Relaxed structures: TiAl

One point defect at a time was put into TiAl: Al vacancy (site 2 of 5); Al-on-Ti antisite (site 5 of 5); Al interstitial. The perfect cell has 40 atoms. Its lattice was held, and the atoms relaxed.

A neutral Al vacancy (site 2 of 5) in TiAl (P3m1), 40-atom cell, relaxed in r2SCAN:
{"group": "P3m1", "cell": {"a": 5.828, "c": 22.569}, "sites": [["Al", "1a", 0, 0, 0.0509], ["Al", "1a", 0, 0, 0.2476], ["Al", "1b", "1/3", "2/3", 0.3462], ["Al", "1b", "1/3", "2/3", 0.9532], ["Al", "3d", 0.0046, 0.5023, 0.8539], ["Al", "3d", 0.331, 0.1655, 0.9505], ["Al", "3d", 0.333, 0.1665, 0.3463], ["Al", "3d", 0.5, 0, 0.248], ["Al", "3d", 0.5003, 0.0006, 0.0502], ["Ti", "1a", 0, 0, 0.4469], ["Ti", "1a", 0, 0, 0.6554], ["Ti", "1b", "1/3", "2/3", 0.149], ["Ti", "1b", "1/3", "2/3", 0.5472], ["Ti", "1b", "1/3", "2/3", 0.755], ["Ti", "3d", 0.0002, 0.5001, 0.6538], ["Ti", "3d", 0.0002, 0.5001, 0.4466], ["Ti", "3d", 0.3334, 0.1667, 0.5471], ["Ti", "3d", 0.3357, 0.1679, 0.7539], ["Ti", "3d", 0.3366, 0.1683, 0.1489]]}

A neutral Al vacancy (site 2 of 5) in TiAl (P3m1), 40-atom cell, relaxed in PBEsol:
{"group": "P3m1", "cell": {"a": 5.803, "c": 22.44}, "sites": [["Al", "1b", "1/3", "2/3", 0.0517], ["Al", "1b", "1/3", "2/3", 0.2481], ["Al", "1c", "2/3", "1/3", 0.348], ["Al", "1c", "2/3", "1/3", 0.9525], ["Al", "3d", 0.1668, 0.3336, 0.348], ["Al", "3d", 0.1688, 0.3377, 0.9493], ["Al", "3d", 0.3323, 0.1661, 0.0506], ["Al", "3d", 0.3334, 0.1667, 0.2484], ["Al", "3d", 0.3381, 0.169, 0.8518], ["Ti", "1b", "1/3", "2/3", 0.4485], ["Ti", "1b", "1/3", "2/3", 0.6535], ["Ti", "1c", "2/3", "1/3", 0.1494], ["Ti", "1c", "2/3", "1/3", 0.5485], ["Ti", "1c", "2/3", "1/3", 0.7531], ["Ti", "3d", 0.1653, 0.3305, 0.1494], ["Ti", "3d", 0.1659, 0.3318, 0.7521], ["Ti", "3d", 0.1667, 0.3334, 0.5485], ["Ti", "3d", 0.3333, 0.1666, 0.6523], ["Ti", "3d", 0.3335, 0.1667, 0.4483]]}

A neutral Al-on-Ti antisite (site 5 of 5) in TiAl (P3m1), 40-atom cell, relaxed in r2SCAN:
{"group": "P3m1", "cell": {"a": 5.828, "c": 22.569}, "sites": [["Al", "1a", 0, 0, 0.1488], ["Al", "1a", 0, 0, 0.3454], ["Al", "1a", 0, 0, 0.9535], ["Al", "1c", "2/3", "1/3", 0.0514], ["Al", "1c", "2/3", "1/3", 0.2488], ["Al", "1c", "2/3", "1/3", 0.8525], ["Al", "3d", 0.0039, 0.5019, 0.3468], ["Al", "3d", 0.1665, 0.3331, 0.8534], ["Al", "3d", 0.1674, 0.3349, 0.2483], ["Al", "3d", 0.1691, 0.3382, 0.0512], ["Al", "3d", 0.5007, 0.0015, 0.9514], ["Ti", "1a", 0, 0, 0.547], ["Ti", "1a", 0, 0, 0.7543], ["Ti", "1c", "2/3", "1/3", 0.4468], ["Ti", "1c", "2/3", "1/3", 0.6526], ["Ti", "3d", 0.0011, 0.5006, 0.7529], ["Ti", "3d", 0.003, 0.5015, 0.15], ["Ti", "3d", 0.1656, 0.3313, 0.4462], ["Ti", "3d", 0.1665, 0.333, 0.6525], ["Ti", "3d", 0.5002, 0.0004, 0.5468]]}

A neutral Al-on-Ti antisite (site 5 of 5) in TiAl (P3m1), 40-atom cell, relaxed in PBEsol:
{"group": "P3m1", "cell": {"a": 5.803, "c": 22.44}, "sites": [["Al", "1a", 0, 0, 0.1497], ["Al", "1a", 0, 0, 0.3473], ["Al", "1a", 0, 0, 0.9526], ["Al", "1c", "2/3", "1/3", 0.0522], ["Al", "1c", "2/3", "1/3", 0.2491], ["Al", "1c", "2/3", "1/3", 0.8502], ["Al", "3d", 0.0029, 0.5015, 0.3487], ["Al", "3d", 0.1665, 0.3331, 0.8511], ["Al", "3d", 0.1678, 0.3357, 0.2491], ["Al", "3d", 0.1691, 0.3383, 0.0516], ["Al", "3d", 0.5008, 0.0017, 0.9505], ["Ti", "1a", 0, 0, 0.5481], ["Ti", "1a", 0, 0, 0.7522], ["Ti", "1c", "2/3", "1/3", 0.4488], ["Ti", "1c", "2/3", "1/3", 0.6511], ["Ti", "3d", 0.0013, 0.5007, 0.7509], ["Ti", "3d", 0.0044, 0.5022, 0.1505], ["Ti", "3d", 0.1658, 0.3315, 0.448], ["Ti", "3d", 0.1665, 0.3331, 0.6509], ["Ti", "3d", 0.5001, 0.0002, 0.5481]]}
